Relaxed structures: ZrTe

In ZrTe, every Te atom was replaced by N, S or Se. Each began in the structure of ZrTe, and the atoms and the lattice relaxed within its symmetry.

ZrTe (P63/mmc), relaxed in LDA (VASP):
{"group": "P6_3/mmc", "cell": {"a": 3.674, "c": 7.808}, "sites": [["Te", "2c", "1/3", "2/3", 0.25], ["Zr", "2a", 0, 0, 0]]}

ZrTe (P63/mmc), relaxed in LAK (VASP):
{"group": "P6_3/mmc", "cell": {"a": 3.803, "c": 7.975}, "sites": [["Te", "2c", "1/3", "2/3", 0.25], ["Zr", "2a", 0, 0, 0]]}

ZrN (P63/mmc), relaxed in r2SCAN (our DFT code):
{"group": "P6_3/mmc", "cell": {"a": 3.207, "c": 5.633}, "sites": [["N", "2c", "1/3", "2/3", 0.25], ["Zr", "2a", 0, 0, 0]]}

ZrN (P63/mmc), relaxed in LAK (VASP):
{"group": "P6_3/mmc", "cell": {"a": 3.238, "c": 5.683}, "sites": [["N", "2c", "1/3", "2/3", 0.25], ["Zr", "2a", 0, 0, 0]]}

ZrS (P63/mmc), relaxed in LAK (VASP):
{"group": "P6_3/mmc", "cell": {"a": 3.439, "c": 7.15}, "sites": [["S", "2c", "1/3", "2/3", 0.25], ["Zr", "2a", 0, 0, 0]]}

ZrSe (P63/mmc), relaxed in LAK (VASP):
{"group": "P6_3/mmc", "cell": {"a": 3.572, "c": 7.502}, "sites": [["Se", "2c", "1/3", "2/3", 0.25], ["Zr", "2a", 0, 0, 0]]}

ZrSe (P63/mmc), held on the lattice of ZrTe, relaxed in r2SCAN (our DFT code):
{"group": "P6_3/mmc", "cell": {"a": 3.764, "c": 7.87}, "sites": [["Se", "2c", "1/3", "2/3", 0.25], ["Zr", "2a", 0, 0, 0]]}

ZrSe (P63/mmc), held on the lattice of ZrTe, relaxed in PBEsol (our DFT code):
{"group": "P6_3/mmc", "cell": {"a": 3.689, "c": 7.859}, "sites": [["Se", "2c", "1/3", "2/3", 0.25], ["Zr", "2a", 0, 0, 0]]}

ZrSe (P63/mmc), held on the lattice of ZrTe, relaxed in LAK (VASP):
{"group": "P6_3/mmc", "cell": {"a": 3.803, "c": 7.975}, "sites": [["Se", "2c", "1/3", "2/3", 0.25], ["Zr", "2a", 0, 0, 0]]}

ZrSe (P63/mmc), held on the lattice of ZrTe, relaxed in LDA (CP2K):
{"group": "P6_3/mmc", "cell": {"a": 3.698, "c": 7.767}, "sites": [["Se", "2c", "1/3", "2/3", 0.25], ["Zr", "2a", 0, 0, 0]]}
